Computed properties of Cs2NbSbW2O12 (C2/m)

This crystal was derived from CsSbWO6 (Imma) by replacing 50% of the Sb by Nb in an ordered pattern.

PBEsol: plane-wave DFT, gave the structure
HSE06: hybrid DFT, at the PBEsol geometry
PET-MAD-S 1.6+D3(BJ): machine-learned potential, relaxed for itself

Computing times, on virtual CPUs of a shared Intel Xeon (Granite Rapids) server
Method | k-points | One run
PBEsol | 4×4×4 | 3.1 min on 1 CPU
r2SCAN | 4×4×4 | 98 s on 1 CPU
HSE06 | 2×2×2 | 76 s on 4 CPUs
PET-MAD-S 1.6+D3(BJ) | n/a | under 1 s on 1 CPU
One run is the wall time to compute the 18-atom cell from scratch, at fixed geometry with those k-points, plus any analysis of its bands, orbitals and charges, which differs between methods.

Spin-orbit coupling is left out of the properties listed below, though the crystal holds W. In PBEsol, the valence edge lies off the points of symmetry and was only roughly located, which at times puts the hole mass 10% or more off.

Property | Method and value
Band gap (eV) | PBEsol gives 2.94, HSE06 gives 4.27
Formation energy (eV/atom) | PBEsol gives −2.237
Volume per atom (Å³) | PBEsol gives 15.44, PET-MAD-S 1.6+D3(BJ) gives 15.32
Bulk modulus (GPa) | PET-MAD-S 1.6+D3(BJ) gives 121
Harmonic-mean hole mass (m_e) | PBEsol gives 1.75

In PBEsol the gap is indirect; the valence edge is mainly O p; the conduction edge is mainly W d and O p.

At 0 K, PBEsol finds it unstable, with imaginary vibration at the zone centre (down to 112i cm⁻¹).

data_Cs2NbSbW2O12
_symmetry_space_group_name_H-M 'C2/m'
_symmetry_Int_Tables_number 12
_cell_length_a 12.649
_cell_length_b 7.309
_cell_length_c 7.322
_cell_angle_alpha 90
_cell_angle_beta 124.83
_cell_angle_gamma 90
loop_
_atom_site_label
_atom_site_fract_x
_atom_site_fract_y
_atom_site_fract_z
O1 0.0664 0 0.8159
O2 0.307 0 0.5572
O3 0.1274 0.1941 0.5641
O4 0.1281 0.1878 0.1967
Nb1 0 0 0
Sb1 0 0 0.5
Cs1 0.3712 0 0.1211
W1 0.25 0.25 0.5

Nb has 6 O at 1.95 to 1.98 Å; Sb has 6 O at 1.96 to 1.99 Å; W has 6 O at 1.90 to 1.92 Å.